Relaxed structures: SnPt3S2Se6

In SnPt3S2Se6, one Se atom in 24 (site 6 of 6) was replaced by P, As or Sb. All runs used one cell of 48 atoms, in which the atoms and the lattice relaxed.

SnPt3S2Se6 (P3m1), relaxed in PBE+D3(BJ) (doubtful: it relaxed to a cell whose proportions differ from the given one's by over 8%):
{"group": "P3m1", "cell": {"a": 3.743, "c": 20.323}, "sites": [["Pt", "1a", 0, 0, 0.5135], ["Pt", "1a", 0, 0, 0.753], ["Pt", "1a", 0, 0, 0.9805], ["S", "1b", "1/3", "2/3", 0.3257], ["S", "1c", "2/3", "1/3", 0.9242], ["Se", "1b", "1/3", "2/3", 0.0436], ["Se", "1b", "1/3", "2/3", 0.5767], ["Se", "1b", "1/3", "2/3", 0.8165], ["Se", "1c", "2/3", "1/3", 0.1734], ["Se", "1c", "2/3", "1/3", 0.4495], ["Se", "1c", "2/3", "1/3", 0.6896], ["Sn", "1a", 0, 0, 0.2535]]}

P substituting for Se (site 6 of 6) in SnPt3S2Se6 (P3m1), 1 in 24, relaxed in r2SCAN+D3(BJ):
{"group": "P3m1", "cell": {"a": 7.415, "c": 21.549}, "sites": [["P", "1a", 0, 0, 0.8097], ["Pt", "1b", "1/3", "2/3", 0.5145], ["Pt", "1b", "1/3", "2/3", 0.7575], ["Pt", "1b", "1/3", "2/3", 0.9765], ["Pt", "3d", 0.329, 0.1645, 0.7583], ["Pt", "3d", 0.333, 0.1665, 0.9776], ["Pt", "3d", 0.3334, 0.1667, 0.5149], ["S", "1a", 0, 0, 0.3192], ["S", "1c", "2/3", "1/3", 0.9243], ["S", "3d", 0.1648, 0.3295, 0.923], ["S", "3d", 0.5, 0, 0.3193], ["Se", "1a", 0, 0, 0.0377], ["Se", "1a", 0, 0, 0.5751], ["Se", "1c", "2/3", "1/3", 0.177], ["Se", "1c", "2/3", "1/3", 0.454], ["Se", "1c", "2/3", "1/3", 0.6936], ["Se", "3d", 0.0002, 0.5001, 0.5752], ["Se", "3d", 0.0012, 0.5006, 0.0373], ["Se", "3d", 0.1656, 0.3313, 0.6977], ["Se", "3d", 0.1664, 0.3327, 0.4538], ["Se", "3d", 0.1667, 0.3334, 0.177], ["Se", "3d", 0.5003, 0.0005, 0.8171], ["Sn", "1b", "1/3", "2/3", 0.2518], ["Sn", "3d", 0.3333, 0.1666, 0.2518]]}

P substituting for Se (site 6 of 6) in SnPt3S2Se6 (P3m1), 1 in 24, relaxed in PBE+D3(BJ):
{"group": "P3m1", "cell": {"a": 7.473, "c": 20.271}, "sites": [["P", "1a", 0, 0, 0.8115], ["Pt", "1b", "1/3", "2/3", 0.5145], ["Pt", "1b", "1/3", "2/3", 0.7547], ["Pt", "1b", "1/3", "2/3", 0.9776], ["Pt", "3d", 0.3285, 0.1643, 0.7556], ["Pt", "3d", 0.3329, 0.1665, 0.9787], ["Pt", "3d", 0.3334, 0.1667, 0.5146], ["S", "1a", 0, 0, 0.3259], ["S", "1c", "2/3", "1/3", 0.9227], ["S", "3d", 0.1645, 0.329, 0.9212], ["S", "3d", 0.5, 0.0001, 0.3259], ["Se", "1a", 0, 0, 0.0421], ["Se", "1a", 0, 0, 0.578], ["Se", "1c", "2/3", "1/3", 0.173], ["Se", "1c", "2/3", "1/3", 0.4502], ["Se", "1c", "2/3", "1/3", 0.6885], ["Se", "3d", 0.0013, 0.5007, 0.0416], ["Se", "3d", 0.1657, 0.3315, 0.6919], ["Se", "3d", 0.1667, 0.3333, 0.4503], ["Se", "3d", 0.1667, 0.3333, 0.1731], ["Se", "3d", 0.5002, 0.0004, 0.8181], ["Se", "3d", 0.5003, 0.0007, 0.5782], ["Sn", "1b", "1/3", "2/3", 0.2535], ["Sn", "3d", 0.3333, 0.1666, 0.2534]]}

As substituting for Se (site 6 of 6) in SnPt3S2Se6 (P3m1), 1 in 24, relaxed in r2SCAN+D3(BJ):
{"group": "P3m1", "cell": {"a": 7.428, "c": 21.483}, "sites": [["As", "1a", 0, 0, 0.8148], ["Pt", "1b", "1/3", "2/3", 0.5154], ["Pt", "1b", "1/3", "2/3", 0.7557], ["Pt", "1b", "1/3", "2/3", 0.9771], ["Pt", "3d", 0.3331, 0.1665, 0.978], ["Pt", "3d", 0.3333, 0.1667, 0.5157], ["Pt", "3d", 0.3335, 0.1667, 0.7556], ["S", "1a", 0, 0, 0.3198], ["S", "1c", "2/3", "1/3", 0.9245], ["S", "3d", 0.1649, 0.3297, 0.9235], ["S", "3d", 0.5, 0, 0.3199], ["Se", "1a", 0, 0, 0.0383], ["Se", "1a", 0, 0, 0.5758], ["Se", "1c", "2/3", "1/3", 0.1773], ["Se", "1c", "2/3", "1/3", 0.4546], ["Se", "1c", "2/3", "1/3", 0.6891], ["Se", "3d", 0.0009, 0.5005, 0.0378], ["Se", "3d", 0.1653, 0.3307, 0.6963], ["Se", "3d", 0.1664, 0.3328, 0.4545], ["Se", "3d", 0.1667, 0.3334, 0.1773], ["Se", "3d", 0.5, 0.0001, 0.5758], ["Se", "3d", 0.5009, 0.0017, 0.815], ["Sn", "1b", "1/3", "2/3", 0.2523], ["Sn", "3d", 0.3333, 0.1666, 0.2522]]}

As substituting for Se (site 6 of 6) in SnPt3S2Se6 (P3m1), 1 in 24, relaxed in PBE+D3(BJ):
{"group": "P3m1", "cell": {"a": 7.485, "c": 20.27}, "sites": [["As", "1a", 0, 0, 0.8176], ["Pt", "1b", "1/3", "2/3", 0.5139], ["Pt", "1b", "1/3", "2/3", 0.7542], ["Pt", "1b", "1/3", "2/3", 0.9785], ["Pt", "3d", 0.3331, 0.1666, 0.9797], ["Pt", "3d", 0.3333, 0.1666, 0.514], ["Pt", "3d", 0.3336, 0.1668, 0.7542], ["S", "1a", 0, 0, 0.3259], ["S", "1c", "2/3", "1/3", 0.9235], ["S", "3d", 0.1645, 0.329, 0.9224], ["S", "3d", 0.5001, 0.0002, 0.3259], ["Se", "1a", 0, 0, 0.0431], ["Se", "1a", 0, 0, 0.5773], ["Se", "1c", "2/3", "1/3", 0.1732], ["Se", "1c", "2/3", "1/3", 0.4498], ["Se", "1c", "2/3", "1/3", 0.6848], ["Se", "3d", 0.0012, 0.5006, 0.0424], ["Se", "3d", 0.1655, 0.3309, 0.6917], ["Se", "3d", 0.1667, 0.3333, 0.4499], ["Se", "3d", 0.1667, 0.3334, 0.1732], ["Se", "3d", 0.5003, 0.0007, 0.5775], ["Se", "3d", 0.5008, 0.0017, 0.817], ["Sn", "1b", "1/3", "2/3", 0.2536], ["Sn", "3d", 0.3333, 0.1666, 0.2535]]}

Sb substituting for Se (site 6 of 6) in SnPt3S2Se6 (P3m1), 1 in 24, relaxed in r2SCAN+D3(BJ):
{"group": "P3m1", "cell": {"a": 7.445, "c": 21.485}, "sites": [["Pt", "1b", "1/3", "2/3", 0.5148], ["Pt", "1b", "1/3", "2/3", 0.754], ["Pt", "1b", "1/3", "2/3", 0.9789], ["Pt", "3d", 0.3333, 0.1666, 0.5151], ["Pt", "3d", 0.3333, 0.1667, 0.9795], ["Pt", "3d", 0.3389, 0.1695, 0.7532], ["S", "1a", 0, 0, 0.3202], ["S", "1c", "2/3", "1/3", 0.9259], ["S", "3d", 0.0001, 0.5, 0.3203], ["S", "3d", 0.1649, 0.3298, 0.9252], ["Sb", "1a", 0, 0, 0.822], ["Se", "1a", 0, 0, 0.0397], ["Se", "1a", 0, 0, 0.575], ["Se", "1c", "2/3", "1/3", 0.1781], ["Se", "1c", "2/3", "1/3", 0.4543], ["Se", "1c", "2/3", "1/3", 0.683], ["Se", "3d", 0.1652, 0.3304, 0.695], ["Se", "3d", 0.1664, 0.3327, 0.4542], ["Se", "3d", 0.1667, 0.3335, 0.178], ["Se", "3d", 0.5001, 0.0002, 0.5751], ["Se", "3d", 0.5002, 0.0004, 0.0392], ["Se", "3d", 0.5014, 0.0029, 0.8129], ["Sn", "1b", "1/3", "2/3", 0.2529], ["Sn", "3d", 0.3334, 0.1667, 0.2528]]}

Sb substituting for Se (site 6 of 6) in SnPt3S2Se6 (P3m1), 1 in 24, relaxed in PBE+D3(BJ):
{"group": "P3m1", "cell": {"a": 7.503, "c": 20.307}, "sites": [["Pt", "1b", "1/3", "2/3", 0.5124], ["Pt", "1b", "1/3", "2/3", 0.7533], ["Pt", "1b", "1/3", "2/3", 0.9812], ["Pt", "3d", 0.3331, 0.1665, 0.5126], ["Pt", "3d", 0.3336, 0.1668, 0.982], ["Pt", "3d", 0.3394, 0.1697, 0.7521], ["S", "1a", 0, 0, 0.3255], ["S", "1c", "2/3", "1/3", 0.9257], ["S", "3d", 0.1648, 0.3295, 0.9252], ["S", "3d", 0.5002, 0.0003, 0.3256], ["Sb", "1a", 0, 0, 0.8247], ["Se", "1a", 0, 0, 0.0455], ["Se", "1a", 0, 0, 0.5758], ["Se", "1c", "2/3", "1/3", 0.1733], ["Se", "1c", "2/3", "1/3", 0.4489], ["Se", "1c", "2/3", "1/3", 0.6793], ["Se", "3d", 0.0001, 0.5, 0.0446], ["Se", "3d", 0.1655, 0.3311, 0.691], ["Se", "3d", 0.1666, 0.3332, 0.4489], ["Se", "3d", 0.1668, 0.3335, 0.1734], ["Se", "3d", 0.5003, 0.0006, 0.5757], ["Se", "3d", 0.5014, 0.0029, 0.8155], ["Sn", "1b", "1/3", "2/3", 0.2537], ["Sn", "3d", 0.3334, 0.1667, 0.2535]]}
